Relaxed structures: InGa5P6

One point defect at a time was put into InGa5P6: Ga-on-P antisite (site 1 of 6); Ga vacancy (site 2 of 5); Li interstitial. The perfect cell has 24 atoms. Its lattice was held, and the atoms relaxed.

InGa5P6 (Pm), relaxed in r2SCAN:
{"group": "Pm", "cell": {"a": 6.775, "b": 3.904, "c": 9.58, "beta": 90.08}, "sites": [["Ga", "1a", 0.5027, 0, 0.9995], ["Ga", "1a", 0.8305, 0, 0.3337], ["Ga", "1b", 0.3369, 0.5, 0.3261], ["Ga", "1b", 0.667, 0.5, 0.6674], ["Ga", "1b", 0.9966, 0.5, 0.0071], ["In", "1a", 0.1671, 0, 0.6652], ["P", "1a", 0.1677, 0, 0.4016], ["P", "1a", 0.5148, 0, 0.7533], ["P", "1a", 0.8306, 0, 0.0877], ["P", "1b", 0.3351, 0.5, 0.0787], ["P", "1b", 0.6664, 0.5, 0.4182], ["P", "1b", 0.9844, 0.5, 0.7616]]}

InGa5P6 (Pm), relaxed in PBEsol:
{"group": "Pm", "cell": {"a": 6.755, "b": 3.894, "c": 9.552, "beta": 90.06}, "sites": [["Ga", "1a", 0.337, 0, 0.3263], ["Ga", "1a", 0.6668, 0, 0.6671], ["Ga", "1a", 0.9968, 0, 0.0073], ["Ga", "1b", 0.5027, 0.5, 0.9994], ["Ga", "1b", 0.8304, 0.5, 0.3339], ["In", "1b", 0.1671, 0.5, 0.6651], ["P", "1a", 0.3352, 0, 0.0787], ["P", "1a", 0.6663, 0, 0.4182], ["P", "1a", 0.9845, 0, 0.7615], ["P", "1b", 0.1677, 0.5, 0.4017], ["P", "1b", 0.5147, 0.5, 0.7532], ["P", "1b", 0.8306, 0.5, 0.0877]]}

InGa5P6 (Pm), relaxed in r2SCAN+D3(BJ)-ATM:
{"group": "Pm", "cell": {"a": 6.751, "b": 3.89, "c": 9.547, "beta": 90.08}, "sites": [["Ga", "1a", 0.3371, 0, 0.3261], ["Ga", "1a", 0.6669, 0, 0.6673], ["Ga", "1a", 0.9967, 0, 0.0073], ["Ga", "1b", 0.5027, 0.5, 0.9994], ["Ga", "1b", 0.8305, 0.5, 0.3338], ["In", "1b", 0.1671, 0.5, 0.6651], ["P", "1a", 0.3352, 0, 0.0786], ["P", "1a", 0.6664, 0, 0.4182], ["P", "1a", 0.9843, 0, 0.7617], ["P", "1b", 0.1677, 0.5, 0.4014], ["P", "1b", 0.5149, 0.5, 0.7533], ["P", "1b", 0.8306, 0.5, 0.0877]]}

A neutral Ga-on-P antisite (site 1 of 6) in InGa5P6 (Pm), 24-atom cell, relaxed in r2SCAN:
24
Lattice="0 -7.8088 0 6.7754 -3.9044 0.0045 0.0063 3.9044 9.5799" pbc="T T T"
Ga 3.38 -5.857 0.012
Ga 0.037 -3.9 0.075
Ga 3.419 -1.952 0.085
Ga 0.037 -0.005 0.075
P 4.533 -7.791 0.795
P 1.155 -5.857 0.835
P 4.533 -3.922 0.795
P 1.151 -1.952 0.835
Ga 4.498 -7.802 3.145
Ga 4.498 -3.912 3.145
Ga 1.142 -5.857 3.188
Ga 1.105 -1.952 3.157
P 5.626 -5.857 3.888
P 2.241 -3.877 3.947
P 5.64 -1.952 3.856
P 2.241 -0.028 3.947
Ga 2.271 -3.841 6.294
Ga 2.271 -0.064 6.294
In 5.645 -5.857 6.395
In 5.656 -1.952 6.376
P 3.302 -1.952 7.22
Ga 3.153 -5.857 7.311
P 0.138 -3.908 7.298
P 0.138 0.003 7.298

A neutral Ga-on-P antisite (site 1 of 6) in InGa5P6 (Pm), 24-atom cell, relaxed in PBEsol:
24
Lattice="0 -7.788 0 6.7546 -3.894 0.0037 0.0052 3.894 9.5516" pbc="T T T"
Ga 3.372 -5.841 0.011
Ga 0.042 -3.889 0.071
Ga 3.417 -1.947 0.092
Ga 0.042 -0.005 0.071
P 4.525 -7.769 0.79
P 1.153 -5.841 0.831
P 4.525 -3.913 0.79
P 1.155 -1.947 0.828
Ga 4.487 -7.779 3.137
Ga 4.487 -3.903 3.137
Ga 1.096 -1.947 3.149
Ga 1.14 -5.841 3.18
P 5.624 -1.947 3.845
P 5.607 -5.841 3.887
P 2.235 -3.865 3.929
P 2.235 -0.029 3.929
Ga 2.263 -3.825 6.27
Ga 2.263 -0.069 6.27
In 5.595 -5.841 6.393
In 5.645 -1.947 6.358
P 3.297 -1.947 7.198
Ga 3.118 -5.841 7.292
P 0.137 -3.89 7.272
P 0.137 -0.004 7.272

A neutral Ga-on-P antisite (site 1 of 6) in InGa5P6 (Pm), 24-atom cell, relaxed in r2SCAN+D3(BJ)-ATM:
24
Lattice="0 -7.7808 0 6.7514 -3.8904 0.0046 0.0065 3.8904 9.5466" pbc="T T T"
Ga 3.369 -5.836 0.012
Ga 0.038 -3.886 0.075
Ga 3.409 -1.945 0.086
Ga 0.038 -0.004 0.075
P 4.518 -7.763 0.791
P 1.152 -5.836 0.832
P 4.518 -3.908 0.791
P 1.149 -1.945 0.832
Ga 4.482 -7.773 3.134
Ga 4.482 -3.898 3.134
Ga 1.1 -1.945 3.147
Ga 1.139 -5.836 3.178
P 5.621 -1.945 3.841
P 5.605 -5.836 3.876
P 2.233 -3.863 3.932
P 2.233 -0.028 3.932
Ga 2.264 -3.826 6.27
Ga 2.264 -0.064 6.27
In 5.615 -5.836 6.376
In 5.639 -1.945 6.353
P 3.292 -1.945 7.195
Ga 3.134 -5.836 7.288
P 0.139 -3.892 7.273
P 0.139 0.002 7.273

A neutral Ga vacancy (site 2 of 5) in InGa5P6 (Pm), 24-atom cell, spin-polarized, relaxed in r2SCAN:
23
Lattice="0 -7.8088 0 6.7754 -3.9044 0.0045 0.0063 3.9044 9.5799" pbc="T T T"
Ga 0.037 -7.797 0.05
Ga 0.037 -3.916 0.05
P 4.539 -7.858 0.742
P 4.539 -3.855 0.742
P 1.155 -5.857 0.819
P 1.153 -1.952 0.819
Ga 4.496 -7.813 3.098
Ga 4.496 -3.901 3.098
Ga 1.158 -5.857 3.185
Ga 1.156 -1.952 3.179
P 5.644 -5.857 3.835
P 5.637 -1.952 3.881
P 2.272 -3.896 4.004
P 2.272 -0.008 4.004
In 5.636 -5.857 6.369
Ga 2.281 -3.851 6.415
In 5.544 -1.952 6.43
Ga 2.281 -0.054 6.415
P 3.273 -5.857 7.192
P 0.107 -3.917 7.277
P 0.107 0.012 7.277
P 3.252 -1.952 7.417
Ga 3.378 -5.857 9.547

A neutral Ga vacancy (site 2 of 5) in InGa5P6 (Pm), 24-atom cell, spin-polarized, relaxed in PBEsol (doubtful):
23
Lattice="0 -7.788 0 6.7546 -3.894 0.0037 0.0052 3.894 9.5516" pbc="T T T"
Ga 3.398 -9.735 0.008
Ga 0.013 -3.907 0.075
Ga 0.013 0.013 0.075
P 4.467 -7.728 0.699
P 4.467 -3.954 0.699
P 1.211 -5.841 0.785
P 1.158 -1.947 0.815
Ga 4.485 -7.782 3.055
Ga 4.485 -3.9 3.055
Ga 1.175 -5.841 3.16
Ga 1.157 -1.947 3.172
P 5.631 -5.841 3.828
P 5.625 -1.947 3.833
P 2.277 -3.883 3.999
P 2.277 -0.011 3.999
In 5.618 -5.841 6.354
Ga 2.279 -3.842 6.41
In 5.51 -1.947 6.39
Ga 2.279 -0.052 6.41
P 3.268 -5.841 7.196
P 0.101 -3.914 7.265
P 0.101 0.02 7.265
P 3.237 -1.947 7.46

A neutral Ga vacancy (site 2 of 5) in InGa5P6 (Pm), 24-atom cell, spin-polarized, relaxed in r2SCAN+D3(BJ)-ATM:
23
Lattice="0 -7.7808 0 6.7514 -3.8904 0.0046 0.0065 3.8904 9.5466" pbc="T T T"
Ga 0.036 -7.767 0.053
Ga 0.036 -3.905 0.053
P 4.515 -7.816 0.731
P 4.515 -3.856 0.731
P 1.168 -5.836 0.811
P 1.149 -1.945 0.816
Ga 4.478 -7.783 3.082
Ga 4.478 -3.888 3.082
Ga 1.157 -5.836 3.173
Ga 1.153 -1.945 3.169
P 5.624 -5.836 3.819
P 5.616 -1.945 3.862
P 2.265 -3.881 3.994
P 2.265 -0.009 3.994
In 5.616 -5.836 6.344
Ga 2.275 -3.835 6.397
In 5.52 -1.945 6.406
Ga 2.275 -0.056 6.397
P 3.262 -5.836 7.168
P 0.106 -3.903 7.253
P 0.106 0.013 7.253
P 3.24 -1.945 7.414
Ga 3.368 -5.836 9.516

A neutral Li interstitial in InGa5P6 (Pm), 24-atom cell, relaxed in r2SCAN:
25
Lattice="0 -7.8088 0 6.7754 -3.9044 0.0045 0.0063 3.9044 9.5799" pbc="T T T"
Ga 3.363 -5.852 0.021
Ga 3.363 -1.957 0.021
Ga 0.017 -3.904 0.079
Ga 0.025 0 0.111
P 4.504 -7.809 0.736
P 4.505 -3.904 0.75
P 1.146 -5.849 0.832
P 1.146 -1.96 0.832
Ga 4.508 -7.809 3.086
Ga 4.465 -3.904 3.101
Ga 1.179 -5.817 3.173
Ga 1.179 -1.991 3.173
P 5.645 -5.87 3.848
P 5.645 -1.938 3.848
P 2.276 -3.904 4.016
P 2.3 0 3.988
Li 6.775 -3.904 4.771
In 5.603 -5.926 6.42
Ga 2.266 -3.904 6.394
In 5.603 -1.883 6.42
Ga 2.281 0 6.414
P 3.265 -5.854 7.242
P 3.265 -1.955 7.242
P 0.137 -3.904 7.334
P 0.084 0 7.268

A neutral Li interstitial in InGa5P6 (Pm), 24-atom cell, relaxed in PBEsol:
25
Lattice="0 -7.788 0 6.7546 -3.894 0.0037 0.0052 3.894 9.5516" pbc="T T T"
Ga 3.353 -5.835 0.02
Ga 3.353 -1.953 0.02
Ga 0.017 -3.894 0.082
Ga 0.024 0 0.113
P 4.489 -7.788 0.728
P 4.491 -3.894 0.746
P 1.142 -5.834 0.829
P 1.142 -1.954 0.829
Ga 4.494 -7.788 3.071
Ga 4.453 -3.894 3.094
Ga 1.175 -5.804 3.166
Ga 1.175 -1.984 3.166
P 5.626 -5.857 3.836
P 5.626 -1.931 3.836
P 2.269 -3.894 4.004
P 2.294 0 3.975
Li 6.751 -3.894 4.763
In 5.585 -5.909 6.399
Ga 2.26 -3.894 6.371
In 5.585 -1.879 6.399
Ga 2.274 0 6.391
P 3.254 -5.838 7.22
P 3.254 -1.95 7.22
P 0.137 -3.894 7.313
P 0.082 0 7.25

A neutral Li interstitial in InGa5P6 (Pm), 24-atom cell, relaxed in r2SCAN+D3(BJ)-ATM:
25
Lattice="0 -7.7808 0 6.7514 -3.8904 0.0046 0.0065 3.8904 9.5466" pbc="T T T"
Ga 3.352 -5.831 0.021
Ga 3.352 -1.95 0.021
Ga 0.017 -3.89 0.08
Ga 0.026 0 0.113
P 4.489 -7.781 0.731
P 4.49 -3.89 0.747
P 1.143 -5.828 0.829
P 1.143 -1.953 0.829
Ga 4.492 -7.781 3.074
Ga 4.449 -3.89 3.091
Ga 1.175 -5.797 3.163
Ga 1.175 -1.984 3.163
P 5.625 -5.85 3.833
P 5.625 -1.931 3.833
P 2.268 -3.89 4.003
P 2.293 0 3.973
Li 6.751 -3.89 4.756
In 5.582 -5.905 6.396
Ga 2.258 -3.89 6.37
In 5.582 -1.875 6.396
Ga 2.273 0 6.39
P 3.252 -5.833 7.217
P 3.252 -1.948 7.217
P 0.084 0 7.243
P 0.138 -3.89 7.31
